Relaxed structures: Fe2NiGa

Films of Fe2NiGa with (100) faces were cut to different thicknesses. Each has the bulk's composition, and bare surfaces. Indices refer to the conventional cell of the ordered crystal (I4/mmm). On the tetragonal axes of the simpler crystal in which Ni and Ga aren't told apart, (100) is of the type {110}. The in-plane lattice was held at the bulk's, and all atoms relaxed.

The (100) surface of Fe2NiGa (I4/mmm), 3.5 Å film, spin-polarized, relaxed in PBEsol:
8
Lattice="7.521 0 0 0 3.4733 0 0 0 14.7366" pbc="T T F"
Ga 0 1.737 6.323
Fe 1.963 0 6.592
Fe 5.558 0 6.592
Ni 3.76 1.737 6.711
Ni 0 0 8.025
Fe 1.797 1.737 8.145
Fe 5.724 1.737 8.145
Ga 3.76 0 8.414

The (100) surface of Fe2NiGa (I4/mmm), 5.2 Å film, spin-polarized, relaxed in PBEsol:
12
Lattice="7.521 0 0 0 3.4733 0 0 0 16.4732" pbc="T T F"
Fe 1.906 0 6.549
Fe 5.615 0 6.549
Ga 0 1.737 6.458
Ni 3.76 1.737 6.577
Ni 0 0 8.237
Ga 3.76 0 8.237
Fe 1.85 1.737 8.237
Fe 5.671 1.737 8.237
Fe 1.906 0 9.925
Fe 5.615 0 9.925
Ni 3.76 1.737 9.897
Ga 0 1.737 10.016

The (100) surface of Fe2NiGa (I4/mmm), 6.9 Å film, spin-polarized, relaxed in PBEsol:
16
Lattice="7.521 0 0 0 3.4733 0 0 0 18.2099" pbc="T T F"
Ga 0 1.737 6.445
Fe 1.919 0 6.549
Fe 5.602 0 6.549
Ni 3.76 1.737 6.592
Ni 0 0 8.199
Fe 1.886 1.737 8.197
Fe 5.635 1.737 8.197
Ga 3.76 0 8.3
Ga 0 1.737 9.91
Fe 1.875 0 10.013
Fe 5.646 0 10.013
Ni 3.76 1.737 10.011
Ni 0 0 11.617
Fe 1.841 1.737 11.661
Fe 5.68 1.737 11.661
Ga 3.76 0 11.764
